Trigonal K2La2S3Se from first principles

K2La2S3Se was built from Cs2La2S3Se (P3m1) by replacing Cs by K.

We optimised the atoms and lattice with plane-wave HSE06 in VASP, keeping the symmetry. For comparison we relaxed it with r2SCAN (VASP) and the machine-learned potential MACE-MPA-0.

Computing times, on virtual CPUs of a shared Intel Xeon server
Method | k-points | One run
HSE06 (VASP) | 4×4×1 | 4.4 min on 2 CPUs
r2SCAN (VASP) | 7×7×2 | 4.4 min on 1 CPU
Hartree-Fock (VASP) | 4×4×1 | 4 min on 2 CPUs
HSE06+BSE (VASP) | 7×7×2 | 17 min on 16 CPUs
MACE-MPA-0 | n/a | under 1 s on 1 CPU
One run is the wall time to compute the 8-atom cell from scratch, at fixed geometry with those k-points, plus any analysis of its bands, orbitals and charges, which differs between methods. Semilocal runs correct the energies, forces and stresses of HSE06 (VASP) for a coarse k-mesh, and a single run's time leaves them out. The time of a method with +BSE in its name includes its semilocal bands and screening, but not the run whose gap it borrows.

The formation energy's elemental references include the S8 molecule. The HSE06 k-mesh is coarse, which can put its gap about 0.05 eV off.

Method | Band gap (eV) | Formation energy (eV/atom) | Volume per atom (Å³) | Bulk modulus (GPa)
HSE06 | 3.24 | −2.069 | 30.04 | n/a
r2SCAN | 2.77 | −2.177 | 30.03 | n/a
MACE-MPA-0 | n/a | −1.893 | 30.57 | 31

In HSE06 the gap is indirect; the valence edge is mainly Se p and S p; the conduction edge is mainly La d. Hartree-Fock typically makes a semiconductor's gap 5.9 eV too wide. Hartree-Fock in the program VASP disagrees on the band gap, giving 9.09 eV. PBEsol+D3(BJ) in the program GPAW has no result, as it didn't converge within the allowed steps. r2SCAN+D3(BJ) in the program GPAW has no result, as it didn't converge within the allowed steps.

At 0 K, MACE-MPA-0 finds no imaginary vibration in a supercell of 32 atoms.

The crystal is trigonal (P3m1). Its primitive cell in JSON:
{"lattice_angstrom": [[2.1512, -3.7261, 0.0], [2.1512, 3.7261, 0.0], [0.0, 0.0, 14.9888]], "species": ["S", "S", "S", "Se", "K", "K", "La", "La"], "fractional": [[0.0, 0.0, 0.3458], [0.3333, 0.6667, 0.1428], [0.3333, 0.6667, 0.8534], [0.0, 0.0, 0.6401], [0.0, 0.0, 0.9991], [0.3333, 0.6667, 0.491], [0.6667, 0.3333, 0.2447], [0.6667, 0.3333, 0.7528]]}